Relaxed structures from a DFT study of Ag on B's site in BN (P63/mmc)

They can include metastable forms and reference structures, such as a clean host or a free molecule. Learned potentials proposed many of the starting structures, and made any amorphous part.

A periodic cell (1 Ag, 47 B and 48 N atoms, charge +1, atomic moments summing to 0.8 μB), relaxed in r2SCAN+rVV10:
96
Lattice="3.7508 -6.4965 6.5286 -7.5016 0 6.5286 -5.001 -8.662 0" pbc="T T T"
N -2.512 -5.763 1.635
B -3.748 -5.034 1.581
B -1.257 -5.043 1.641
B -2.481 -7.197 1.731
N -3.767 -3.59 1.702
N -1.262 -3.602 1.668
B -2.509 -2.886 1.736
B -0.009 -2.892 1.67
B -3.742 -9.421 1.799
N -2.524 -1.445 1.814
N -0.011 -1.447 1.751
N -6.357 -7.978 1.926
N -3.622 -8.016 1.894
B -1.265 -0.744 1.852
B -3.786 -12.275 4.798
N -2.53 -11.558 4.762
N 1.217 -5.063 4.772
N -5.032 -11.565 4.888
B -7.528 -10.121 4.939
B -5.032 -10.119 4.927
B -2.535 -10.111 4.857
N -8.78 -9.399 4.912
N -6.28 -9.398 4.948
N -3.782 -9.398 4.923
N -1.281 -9.396 4.876
B -8.771 -7.957 4.882
B -6.277 -7.953 4.944
B -3.784 -7.952 4.939
B -1.288 -7.953 4.91
N -7.53 -7.231 4.922
N -2.532 -7.23 4.941
N -0.032 -7.232 4.887
B -7.531 -5.788 4.902
B -5.033 -5.791 4.936
B -2.532 -5.789 4.933
B -0.037 -5.79 4.86
N -6.284 -5.065 4.912
N -3.781 -5.069 4.932
N -1.278 -5.068 4.91
B -6.279 -3.624 4.893
B -3.78 -3.628 4.928
B -1.284 -3.624 4.914
N -5.029 -2.902 4.91
N -2.531 -2.902 4.937
B -5.023 -1.464 4.879
N -5.031 -7.231 4.964
Ag -1.43 -13.932 6.937
N -1.284 -12.092 7.841
B -7.511 -11.535 8.14
B -2.545 -11.507 8.114
N -7.509 -10.094 8.145
B -6.263 -9.367 8.145
B -5.01 -7.201 8.145
N -5.012 -5.759 8.142
B -6.263 -5.043 8.14
B -3.759 -5.045 8.134
N -6.259 -3.602 8.15
N -3.754 -3.606 8.133
N -6.264 -12.257 8.164
N -3.773 -12.25 8.171
B -5.023 -11.526 8.164
N -9.992 -10.12 8.225
N -5.014 -10.086 8.153
N -2.523 -10.07 8.221
B -8.752 -9.375 8.196
B -3.773 -9.356 8.186
B -1.266 -9.362 8.227
N -8.743 -7.931 8.212
N -6.254 -7.926 8.151
N -3.762 -7.918 8.175
N -1.26 -7.923 8.238
B -7.498 -7.206 8.168
B -2.511 -7.205 8.191
N -7.512 -5.764 8.16
N -2.51 -5.764 8.174
B -1.268 -5.034 8.203
B -5.002 -2.894 8.159
B -3.785 -13.683 8.304
B -0.015 -7.205 8.297
N -0.024 -5.761 8.286
B -7.499 -14.459 11.245
N -8.773 -13.723 11.223
B -8.779 -12.251 11.226
B -5.055 -5.795 11.225
N -6.272 -13.726 11.321
B -6.277 -12.279 11.324
N -7.528 -11.555 11.281
B -3.774 -7.962 11.338
N -5.027 -7.229 11.328
N -2.526 -7.231 11.329
N -5.033 -11.559 11.393
B -7.533 -10.11 11.361
B -5.034 -10.117 11.392
N -6.282 -9.391 11.393
N -3.782 -9.395 11.395
B -6.289 -7.953 11.384

A periodic cell (1 Ag, 47 B and 48 N atoms, charge -2), relaxed in r2SCAN+rVV10:
96
Lattice="3.7508 -6.4965 6.5286 -7.5016 0 6.5286 -5.001 -8.662 0" pbc="T T T"
B -1.262 -0.72 1.224
N 0.021 -1.436 1.371
B -3.751 -5.036 1.506
B 0.026 -2.864 1.538
N -3.625 -8.015 1.649
B -2.479 -7.249 1.604
N -2.472 -5.772 1.616
B -1.236 -5.055 1.636
N -1.216 -3.602 1.616
N -3.707 -3.572 1.653
B -2.464 -2.868 1.668
N -2.467 -1.428 1.651
Ag -5.338 -7.261 2.713
B -3.778 -12.268 4.943
N -5.035 -11.529 4.86
N -2.53 -11.532 4.929
B -7.538 -10.087 4.896
B -5.031 -10.094 4.908
B -2.526 -10.099 4.909
N -8.783 -9.363 4.897
N -6.285 -9.37 4.939
N -3.781 -9.369 4.94
N -1.278 -9.365 4.889
B -8.794 -7.917 4.912
B -1.269 -7.922 4.927
N -7.538 -7.197 4.947
B -7.536 -5.753 4.923
B -2.527 -5.754 4.92
N -6.284 -5.031 4.941
N -3.782 -5.033 4.933
N -1.282 -5.033 4.89
B -6.286 -3.585 4.885
B -3.784 -3.587 4.891
B -1.28 -3.591 4.872
N -5.032 -2.868 4.886
N -2.534 -2.868 4.88
B -5.041 -1.417 4.908
B -6.295 -7.928 4.975
B -3.767 -7.931 4.973
N -5.032 -7.201 5.04
N -2.526 -7.199 4.958
N -0.026 -7.197 4.962
B -5.033 -5.744 4.973
B -0.011 -5.744 4.961
N 1.212 -5.024 5.055
B 2.481 -5.76 5.542
N -2.704 -14.562 7.178
B -3.759 -13.74 7.725
N -3.727 -12.266 7.841
N -1.22 -12.14 7.79
B -2.436 -11.509 7.881
N -9.937 -10.141 8.007
B -11.187 -9.374 8.008
B -4.95 -11.552 8.055
N -7.453 -10.107 8.133
N -4.96 -10.099 8.138
N -2.484 -10.059 8.092
B -8.708 -9.385 8.08
N -8.681 -7.942 8.085
N -6.219 -3.601 8.134
B -4.954 -2.896 8.102
N -6.211 -12.266 8.156
B -7.457 -11.548 8.162
B -6.206 -9.383 8.164
B -3.717 -9.359 8.163
B -1.215 -9.37 8.18
N -6.202 -7.936 8.188
N -3.718 -7.917 8.245
B -7.456 -7.217 8.156
B -4.964 -7.202 8.24
B 0.033 -7.206 8.206
N -7.466 -5.77 8.185
N -4.97 -5.763 8.229
N 0.027 -5.761 8.176
B -6.224 -5.04 8.2
B -3.716 -5.049 8.247
B -1.213 -5.045 8.226
N -3.704 -3.615 8.176
N -1.218 -7.924 8.262
B -2.462 -7.205 8.273
N -2.467 -5.765 8.281
N -6.28 -13.691 11.431
B -6.284 -12.251 11.414
N -7.527 -11.531 11.392
N -5.027 -11.53 11.397
B -7.528 -10.093 11.388
B -5.031 -10.085 11.381
N -6.28 -9.366 11.371
N -3.78 -9.368 11.38
B -7.548 -14.404 11.533
B -8.776 -12.272 11.532
B -6.261 -7.915 11.467
B -3.791 -7.914 11.472
N -2.529 -7.198 11.479
N -8.767 -13.69 11.625
N -5.026 -7.216 11.564

A periodic cell (1 Ag, 47 B and 48 N atoms, charge -1, atomic moments summing to 0.8 μB), relaxed in r2SCAN+rVV10:
96
Lattice="3.7508 -6.4965 6.5286 -7.5016 0 6.5286 -5.001 -8.662 0" pbc="T T T"
B -1.277 -0.729 1.206
N 0.015 -1.427 1.364
B 0.032 -2.862 1.54
N -3.599 -7.992 1.584
B -2.443 -7.211 1.597
N -2.452 -5.758 1.643
B -3.71 -5.031 1.57
B -1.211 -5.039 1.647
N -3.711 -3.579 1.629
N -1.211 -3.593 1.613
B -2.464 -2.872 1.639
N -2.477 -1.437 1.611
Ag -5.296 -7.344 2.675
N -5.034 -11.529 4.877
B -7.54 -10.088 4.889
B -5.031 -10.094 4.911
B -2.524 -10.097 4.921
N -8.784 -9.362 4.887
N -6.285 -9.369 4.925
N -3.781 -9.367 4.939
N -1.278 -9.363 4.896
B -8.794 -7.918 4.896
B -1.268 -7.92 4.934
N -7.537 -7.196 4.925
B -7.539 -5.751 4.902
B -2.525 -5.753 4.925
N -6.282 -5.033 4.913
N -3.781 -5.031 4.931
N -1.282 -5.031 4.899
B -6.285 -3.584 4.873
B -3.785 -3.585 4.891
B -1.281 -3.589 4.882
N -5.033 -2.866 4.88
N -2.535 -2.867 4.879
B -5.041 -1.416 4.899
B -3.778 -12.266 4.965
N -2.528 -11.53 4.957
B -6.3 -7.93 4.967
B -3.764 -7.931 4.971
N -5.034 -7.201 4.989
N -2.528 -7.198 4.958
N -0.026 -7.197 4.972
B -5.031 -5.738 4.96
B -0.014 -5.745 4.976
N 1.21 -5.023 5.082
B 2.478 -5.759 5.541
N -2.691 -14.55 7.211
B -3.775 -13.751 7.736
N -3.725 -12.284 7.889
B -2.467 -11.529 7.945
N -1.207 -12.142 7.967
N -9.949 -10.116 8.033
B -11.208 -9.382 7.98
B -4.958 -11.556 8.07
N -7.458 -10.105 8.144
N -4.964 -10.107 8.134
N -2.479 -10.077 8.07
B -8.707 -9.379 8.099
B -3.721 -9.37 8.141
N -8.682 -7.936 8.105
N -6.217 -3.593 8.143
B -4.959 -2.884 8.12
N -6.215 -12.266 8.157
B -7.464 -11.547 8.168
B -6.21 -9.382 8.165
B -1.22 -9.373 8.155
N -6.203 -7.936 8.184
N -3.722 -7.928 8.216
N -1.228 -7.93 8.23
B -7.449 -7.21 8.167
B -4.964 -7.202 8.227
B -2.473 -7.209 8.245
B 0.022 -7.216 8.171
N -7.46 -5.765 8.188
N -4.969 -5.76 8.222
N 0.013 -5.772 8.151
B -6.218 -5.035 8.202
B -3.718 -5.046 8.24
B -1.223 -5.047 8.214
N -3.712 -3.607 8.183
N -2.472 -5.767 8.265
N -6.282 -13.692 11.422
B -6.286 -12.252 11.406
N -7.529 -11.529 11.398
N -5.03 -11.529 11.387
B -7.529 -10.089 11.391
B -5.031 -10.083 11.375
N -6.279 -9.365 11.373
N -3.779 -9.367 11.374
B -7.548 -14.403 11.526
B -8.777 -12.272 11.524
B -6.263 -7.915 11.477
B -3.791 -7.914 11.473
N -2.53 -7.196 11.48
N -8.769 -13.689 11.642
N -5.025 -7.214 11.583

A periodic cell (1 Ag, 99 B and 100 N atoms, charge -2), relaxed in r2SCAN+rVV10:
200
Lattice="12.5026 0 0 6.2513 10.8276 0 0 0 13.0573" pbc="T T T"
N 11.063 0.581 0.642
B 10.011 1.403 1.191
N 12.545 2.998 1.247
B 17.505 10.092 1.212
N 10.034 2.876 1.302
B 11.323 3.629 1.342
N 6.284 9.379 1.357
B 8.809 3.593 1.511
B 13.768 3.612 1.479
B 6.294 7.952 1.516
N 8.827 9.343 1.473
B 7.577 10.104 1.459
N 1.386 0.638 1.622
N 3.833 0.706 1.556
N 8.797 0.718 1.643
B 2.537 1.403 1.582
B 5.057 1.432 1.628
N 2.543 2.878 1.597
N 5.049 2.881 1.647
N 7.548 2.882 1.615
B 3.778 3.591 1.63
B 6.296 3.6 1.632
N 3.799 5.048 1.646
N 6.297 5.047 1.622
N 8.797 5.046 1.592
N 11.285 5.077 1.554
N 13.811 5.077 1.611
B 5.044 5.769 1.625
B 7.548 5.77 1.607
B 10.048 5.775 1.597
B 12.55 5.773 1.617
N 5.049 7.213 1.608
N 7.546 7.213 1.58
N 10.054 7.213 1.638
B 8.808 7.927 1.555
N 16.3 9.376 1.642
B 10.059 10.093 1.56
N 6.31 0.715 1.698
B 7.556 1.438 1.671
B 15.052 5.778 1.661
N 12.554 7.22 1.693
N 15.056 7.223 1.717
B 11.305 7.934 1.658
B 13.804 7.937 1.717
B 16.306 7.941 1.673
N 11.313 9.374 1.655
N 13.804 9.379 1.738
B 12.556 10.1 1.697
B 15.053 10.102 1.67
Ag 12.228 1.42 2.724
B 3.734 0.726 4.907
B 6.234 0.726 4.899
B 8.732 0.726 4.927
N 2.484 1.447 4.948
N 4.984 1.447 4.902
N 7.483 1.448 4.911
B 2.484 2.891 4.922
B 4.984 2.891 4.891
B 7.484 2.892 4.895
B 9.981 2.894 4.948
N 3.735 3.612 4.907
N 6.235 3.613 4.89
N 8.734 3.614 4.909
N 13.737 3.614 4.945
B 3.735 5.055 4.893
B 6.236 5.056 4.879
B 8.735 5.058 4.885
B 11.235 5.059 4.91
B 13.737 5.057 4.909
N 4.986 5.777 4.89
N 7.485 5.779 4.879
N 9.984 5.78 4.893
N 12.487 5.779 4.911
N 14.988 5.777 4.906
B 4.986 7.221 4.895
B 7.487 7.222 4.88
B 9.986 7.223 4.881
B 12.487 7.222 4.898
B 14.988 7.22 4.902
N 6.236 7.942 4.903
N 8.736 7.944 4.887
N 11.237 7.945 4.898
N 13.738 7.943 4.913
N 16.238 7.941 4.913
B 6.235 9.384 4.938
B 8.736 9.387 4.905
B 11.236 9.388 4.895
B 13.737 9.387 4.91
B 16.236 9.384 4.927
N 9.986 10.11 4.905
N 12.486 10.11 4.91
N 14.987 10.109 4.929
B 1.242 0.719 4.964
B 11.223 0.718 4.984
N 9.978 1.45 4.974
N 12.481 1.446 5.035
B 12.483 2.902 4.965
N 11.23 3.618 4.967
N 7.485 10.106 4.957
N 17.485 10.102 4.971
N 6.277 5.051 8.144
N 1.275 0.72 8.199
N 3.776 0.72 8.169
N 6.276 0.719 8.165
N 8.777 0.72 8.196
N 11.278 0.72 8.207
B 2.524 1.441 8.189
B 5.026 1.441 8.166
B 7.527 1.441 8.181
B 10.029 1.441 8.215
B 12.526 1.441 8.221
N 2.525 2.885 8.175
N 5.026 2.885 8.153
N 7.527 2.885 8.163
N 10.027 2.885 8.194
N 12.527 2.885 8.199
B 3.774 3.607 8.163
B 6.277 3.607 8.155
B 8.778 3.607 8.178
B 11.277 3.606 8.199
B 13.776 3.606 8.19
N 3.776 5.051 8.151
N 8.778 5.051 8.155
N 11.278 5.051 8.174
N 13.778 5.051 8.169
B 5.026 5.773 8.153
B 7.527 5.773 8.153
B 10.028 5.773 8.167
B 12.528 5.772 8.173
B 15.027 5.773 8.164
N 5.026 7.217 8.158
N 7.527 7.217 8.153
N 10.027 7.217 8.156
N 12.528 7.216 8.162
N 15.028 7.216 8.162
B 6.276 7.94 8.173
B 8.777 7.939 8.165
B 11.278 7.938 8.164
B 13.778 7.938 8.17
B 16.279 7.939 8.177
N 6.276 9.382 8.189
N 8.777 9.382 8.171
N 11.277 9.382 8.162
N 13.778 9.382 8.174
N 16.278 9.382 8.193
B 7.526 10.105 8.196
B 10.026 10.104 8.173
B 12.528 10.104 8.172
B 15.029 10.104 8.195
B 17.528 10.106 8.212
B 3.73 0.728 11.412
B 6.239 0.728 11.407
N 2.488 1.448 11.411
N 4.987 1.448 11.393
N 7.485 1.448 11.391
B 2.482 2.888 11.414
B 4.985 2.891 11.395
B 7.488 2.89 11.383
N 3.738 3.613 11.389
N 6.235 3.613 11.379
N 8.733 3.612 11.364
N 13.741 3.612 11.399
B 11.238 5.042 11.419
B 13.737 5.047 11.403
B 3.735 5.054 11.389
B 6.235 5.055 11.377
B 8.736 5.051 11.375
N 4.985 5.775 11.372
N 7.485 5.776 11.363
N 9.986 5.776 11.387
N 12.487 5.776 11.407
N 14.988 5.777 11.385
B 4.987 7.222 11.375
B 7.483 7.221 11.371
B 9.984 7.219 11.402
B 12.488 7.218 11.423
B 14.991 7.221 11.401
N 6.236 7.938 11.357
N 8.736 7.941 11.384
N 11.236 7.942 11.42
N 13.738 7.943 11.424
N 16.238 7.94 11.382
B 8.728 9.392 11.423
B 11.236 9.389 11.423
B 13.746 9.392 11.449
N 9.987 10.109 11.406
N 12.488 10.109 11.426
B 1.219 0.738 11.522
B 8.755 0.737 11.483
B 9.989 2.875 11.47
B 12.493 2.868 11.54
N 11.238 3.61 11.454
B 6.226 9.393 11.462
B 16.258 9.394 11.474
N 7.487 10.108 11.459
N 14.991 10.11 11.486
N 12.5 1.449 11.616
N 9.979 1.455 11.576
N 17.494 10.092 11.556
B 11.247 0.72 12.065

A periodic cell (100 B and 100 N atoms), relaxed in r2SCAN+rVV10:
200
Lattice="12.5026 0 0 6.2513 10.8276 0 0 0 13.0573" pbc="T T T"
N 1.25 0.722 1.632
N 3.751 0.722 1.632
N 6.251 0.722 1.632
N 8.752 0.722 1.632
N 11.252 0.722 1.632
B 2.501 1.444 1.632
B 5.001 1.444 1.632
B 7.502 1.444 1.632
B 10.002 1.444 1.632
B 12.503 1.444 1.632
N 2.501 2.887 1.632
N 5.001 2.887 1.632
N 7.502 2.887 1.632
N 10.002 2.887 1.632
N 12.503 2.887 1.632
B 3.751 3.609 1.632
B 6.251 3.609 1.632
B 8.752 3.609 1.632
B 11.252 3.609 1.632
B 13.753 3.609 1.632
N 3.751 5.053 1.632
N 6.251 5.053 1.632
N 8.752 5.053 1.632
N 11.252 5.053 1.632
N 13.753 5.053 1.632
B 5.001 5.775 1.632
B 7.501 5.775 1.632
B 10.002 5.775 1.632
B 12.503 5.775 1.632
B 15.003 5.775 1.632
N 5.001 7.218 1.632
N 7.502 7.218 1.632
N 10.002 7.218 1.632
N 12.503 7.218 1.632
N 15.003 7.218 1.632
B 6.251 7.94 1.632
B 8.752 7.94 1.632
B 11.252 7.94 1.632
B 13.753 7.94 1.632
B 16.253 7.94 1.632
N 6.251 9.384 1.632
N 8.752 9.384 1.632
N 11.252 9.384 1.632
N 13.753 9.384 1.632
N 16.253 9.384 1.632
B 7.502 10.106 1.632
B 10.002 10.106 1.632
B 12.503 10.106 1.632
B 15.003 10.106 1.632
B 17.504 10.106 1.632
B 1.25 0.722 4.896
B 3.751 0.722 4.896
B 6.251 0.722 4.896
B 8.752 0.722 4.896
B 11.252 0.722 4.896
N 2.501 1.444 4.896
N 5.001 1.444 4.896
N 7.502 1.444 4.896
N 10.002 1.444 4.896
N 12.503 1.444 4.896
B 2.501 2.887 4.896
B 5.001 2.887 4.896
B 7.502 2.887 4.896
B 10.002 2.887 4.896
B 12.503 2.887 4.896
N 3.751 3.609 4.896
N 6.251 3.609 4.896
N 8.752 3.609 4.896
N 11.252 3.609 4.896
N 13.753 3.609 4.896
B 3.751 5.053 4.896
B 6.251 5.053 4.896
B 8.752 5.053 4.896
B 11.252 5.053 4.896
B 13.753 5.053 4.896
N 5.001 5.775 4.896
N 7.501 5.775 4.896
N 10.002 5.775 4.896
N 12.503 5.775 4.896
N 15.003 5.775 4.896
B 5.001 7.218 4.896
B 7.502 7.218 4.896
B 10.002 7.218 4.896
B 12.503 7.218 4.896
B 15.003 7.218 4.896
N 6.251 7.94 4.896
N 8.752 7.94 4.896
N 11.252 7.94 4.896
N 13.753 7.94 4.896
N 16.253 7.94 4.896
B 6.251 9.384 4.896
B 8.752 9.384 4.896
B 11.252 9.384 4.896
B 13.753 9.384 4.896
B 16.253 9.384 4.896
N 7.502 10.106 4.896
N 10.002 10.106 4.896
N 12.503 10.106 4.896
N 15.003 10.106 4.896
N 17.504 10.106 4.896
N 1.25 0.722 8.161
N 3.751 0.722 8.161
N 6.251 0.722 8.161
N 8.752 0.722 8.161
N 11.252 0.722 8.161
B 2.501 1.444 8.161
B 5.001 1.444 8.161
B 7.502 1.444 8.161
B 10.002 1.444 8.161
B 12.503 1.444 8.161
N 2.501 2.887 8.161
N 5.001 2.887 8.161
N 7.502 2.887 8.161
N 10.002 2.887 8.161
N 12.503 2.887 8.161
B 3.751 3.609 8.161
B 6.251 3.609 8.161
B 8.752 3.609 8.161
B 11.252 3.609 8.161
B 13.753 3.609 8.161
N 3.751 5.053 8.161
N 6.251 5.053 8.161
N 8.752 5.053 8.161
N 11.252 5.053 8.161
N 13.753 5.053 8.161
B 5.001 5.775 8.161
B 7.501 5.775 8.161
B 10.002 5.775 8.161
B 12.503 5.775 8.161
B 15.003 5.775 8.161
N 5.001 7.218 8.161
N 7.502 7.218 8.161
N 10.002 7.218 8.161
N 12.503 7.218 8.161
N 15.003 7.218 8.161
B 6.251 7.94 8.161
B 8.752 7.94 8.161
B 11.252 7.94 8.161
B 13.753 7.94 8.161
B 16.253 7.94 8.161
N 6.251 9.384 8.161
N 8.752 9.384 8.161
N 11.252 9.384 8.161
N 13.753 9.384 8.161
N 16.253 9.384 8.161
B 7.502 10.106 8.161
B 10.002 10.106 8.161
B 12.503 10.106 8.161
B 15.003 10.106 8.161
B 17.504 10.106 8.161
B 1.25 0.722 11.425
B 3.751 0.722 11.425
B 6.251 0.722 11.425
B 8.752 0.722 11.425
B 11.252 0.722 11.425
N 2.501 1.444 11.425
N 5.001 1.444 11.425
N 7.502 1.444 11.425
N 10.002 1.444 11.425
N 12.503 1.444 11.425
B 2.501 2.887 11.425
B 5.001 2.887 11.425
B 7.502 2.887 11.425
B 10.002 2.887 11.425
B 12.503 2.887 11.425
N 3.751 3.609 11.425
N 6.251 3.609 11.425
N 8.752 3.609 11.425
N 11.252 3.609 11.425
N 13.753 3.609 11.425
B 3.751 5.053 11.425
B 6.251 5.053 11.425
B 8.752 5.053 11.425
B 11.252 5.053 11.425
B 13.753 5.053 11.425
N 5.001 5.775 11.425
N 7.501 5.775 11.425
N 10.002 5.775 11.425
N 12.503 5.775 11.425
N 15.003 5.775 11.425
B 5.001 7.218 11.425
B 7.502 7.218 11.425
B 10.002 7.218 11.425
B 12.503 7.218 11.425
B 15.003 7.218 11.425
N 6.251 7.94 11.425
N 8.752 7.94 11.425
N 11.252 7.94 11.425
N 13.753 7.94 11.425
N 16.253 7.94 11.425
B 6.251 9.384 11.425
B 8.752 9.384 11.425
B 11.252 9.384 11.425
B 13.753 9.384 11.425
B 16.253 9.384 11.425
N 7.502 10.106 11.425
N 10.002 10.106 11.425
N 12.503 10.106 11.425
N 15.003 10.106 11.425
N 17.504 10.106 11.425

A periodic cell (1 Ag, 99 B and 100 N atoms, atomic moments summing to 1.6 μB), relaxed in r2SCAN+rVV10:
200
Lattice="12.5026 0 0 6.2513 10.8276 0 0 0 13.0573" pbc="T T T"
N 11.145 0.661 1.347
B 9.976 1.446 1.447
N 8.727 0.718 1.512
N 9.987 2.894 1.518
N 12.499 3.014 1.504
B 11.235 3.629 1.5
B 13.765 3.623 1.544
N 11.241 5.076 1.535
N 6.248 9.37 1.536
N 16.237 9.366 1.51
B 7.51 10.082 1.537
B 14.994 10.101 1.535
B 17.493 10.085 1.455
N 1.362 0.654 1.587
N 3.773 0.717 1.574
N 6.25 0.719 1.611
B 2.52 1.447 1.574
B 5.008 1.444 1.607
B 7.491 1.445 1.579
N 2.51 2.893 1.601
N 5.003 2.888 1.629
N 7.495 2.888 1.606
B 3.753 3.611 1.619
B 6.249 3.61 1.629
B 8.744 3.612 1.581
N 3.752 5.055 1.617
N 6.249 5.053 1.638
N 8.746 5.055 1.61
N 13.758 5.073 1.555
B 5 5.774 1.622
B 7.498 5.774 1.624
B 9.994 5.781 1.585
B 12.5 5.782 1.562
B 15.007 5.78 1.591
N 4.998 7.214 1.596
N 7.5 7.214 1.611
N 10.002 7.218 1.607
N 12.501 7.223 1.602
N 15 7.219 1.599
B 6.249 7.934 1.583
B 8.754 7.931 1.589
B 11.252 7.94 1.605
B 13.75 7.94 1.6
B 16.249 7.932 1.571
N 8.766 9.364 1.55
N 11.256 9.381 1.61
N 13.748 9.381 1.596
B 10.008 10.101 1.577
B 12.501 10.104 1.606
Ag 12.383 1.415 2.896
B 6.251 0.721 4.907
N 5.002 1.443 4.922
N 7.501 1.443 4.923
B 5.002 2.887 4.922
B 7.501 2.887 4.924
N 3.751 3.609 4.945
N 6.252 3.609 4.906
B 3.751 5.054 4.919
B 6.252 5.053 4.902
B 8.752 5.054 4.923
N 5.001 5.775 4.903
N 7.502 5.774 4.904
N 10.002 5.775 4.923
N 12.503 5.775 4.94
N 15.003 5.775 4.918
B 5 7.217 4.919
B 7.503 7.217 4.92
B 10.003 7.219 4.907
B 12.503 7.22 4.902
B 15.002 7.219 4.902
N 6.252 7.94 4.945
N 8.752 7.94 4.921
N 11.252 7.94 4.897
N 13.753 7.94 4.894
N 16.253 7.94 4.918
B 11.253 9.383 4.903
B 13.752 9.383 4.902
N 10.002 10.105 4.94
N 12.503 10.105 4.897
N 15.003 10.105 4.939
B 3.756 0.72 4.967
B 8.746 0.72 4.97
B 2.506 2.89 5.021
B 9.996 2.891 5.03
N 8.752 3.609 4.95
B 11.252 5.059 4.969
B 13.754 5.058 4.965
B 6.252 9.377 5.025
B 8.756 9.38 4.967
B 16.249 9.38 4.967
B 1.271 0.71 5.117
B 11.233 0.71 5.127
N 2.505 1.444 5.052
N 9.997 1.444 5.061
B 12.504 2.911 5.12
N 11.25 3.613 5.057
N 13.756 3.613 5.052
N 7.504 10.101 5.054
N 17.502 10.1 5.058
N 12.504 1.444 5.166
N 1.251 0.722 8.215
N 3.751 0.722 8.196
N 6.252 0.722 8.176
N 8.752 0.722 8.188
N 11.252 0.722 8.207
B 2.502 1.444 8.212
B 5.002 1.443 8.186
B 7.501 1.444 8.183
B 10.001 1.444 8.205
B 12.503 1.443 8.225
N 2.501 2.887 8.207
N 5.001 2.887 8.182
N 7.502 2.887 8.179
N 10.002 2.887 8.202
N 12.503 2.888 8.213
B 3.752 3.609 8.191
B 6.252 3.609 8.178
B 8.752 3.609 8.189
B 11.252 3.61 8.209
B 13.754 3.61 8.21
N 3.751 5.053 8.178
N 6.252 5.053 8.171
N 8.752 5.053 8.18
N 11.253 5.053 8.193
N 13.753 5.053 8.192
B 5.001 5.774 8.175
B 7.502 5.774 8.176
B 10.002 5.775 8.185
B 12.503 5.775 8.189
B 15.004 5.774 8.182
N 5.001 7.218 8.174
N 7.502 7.218 8.178
N 10.002 7.218 8.177
N 12.503 7.218 8.172
N 15.003 7.218 8.171
B 6.252 7.939 8.186
B 8.752 7.94 8.185
B 11.253 7.94 8.176
B 13.753 7.94 8.172
B 16.253 7.939 8.178
N 6.252 9.383 8.2
N 8.752 9.383 8.194
N 11.253 9.384 8.175
N 13.753 9.384 8.17
N 16.253 9.383 8.185
B 7.502 10.104 8.209
B 10.003 10.105 8.191
B 12.503 10.105 8.175
B 15.003 10.105 8.183
B 17.503 10.104 8.203
B 1.249 0.723 11.418
B 3.751 0.722 11.426
B 6.253 0.722 11.415
B 8.755 0.722 11.396
B 11.257 0.723 11.402
N 2.502 1.443 11.422
N 5.003 1.443 11.423
N 7.503 1.443 11.404
N 10.003 1.444 11.388
N 12.504 1.443 11.385
B 2.501 2.886 11.424
B 5.002 2.887 11.425
B 7.503 2.887 11.412
B 10.004 2.886 11.403
B 12.504 2.884 11.415
N 3.753 3.609 11.424
N 6.253 3.609 11.421
N 8.753 3.609 11.408
N 11.253 3.609 11.407
N 13.755 3.608 11.416
B 3.752 5.052 11.419
B 6.253 5.052 11.421
B 8.753 5.052 11.417
B 11.254 5.051 11.417
B 13.754 5.051 11.416
N 5.003 5.774 11.416
N 7.503 5.774 11.42
N 10.003 5.774 11.416
N 12.504 5.774 11.413
N 15.005 5.774 11.414
B 5.003 7.218 11.407
B 7.503 7.218 11.416
B 10.003 7.218 11.42
B 12.504 7.217 11.415
B 15.005 7.217 11.407
N 6.253 7.939 11.405
N 8.753 7.939 11.418
N 11.253 7.94 11.418
N 13.754 7.939 11.409
N 16.255 7.939 11.398
B 6.253 9.384 11.403
B 8.752 9.384 11.42
B 11.253 9.384 11.42
B 13.755 9.384 11.405
B 16.256 9.384 11.392
N 7.503 10.105 11.411
N 10.004 10.105 11.421
N 12.504 10.105 11.413
N 15.005 10.105 11.392
N 17.505 10.104 11.387
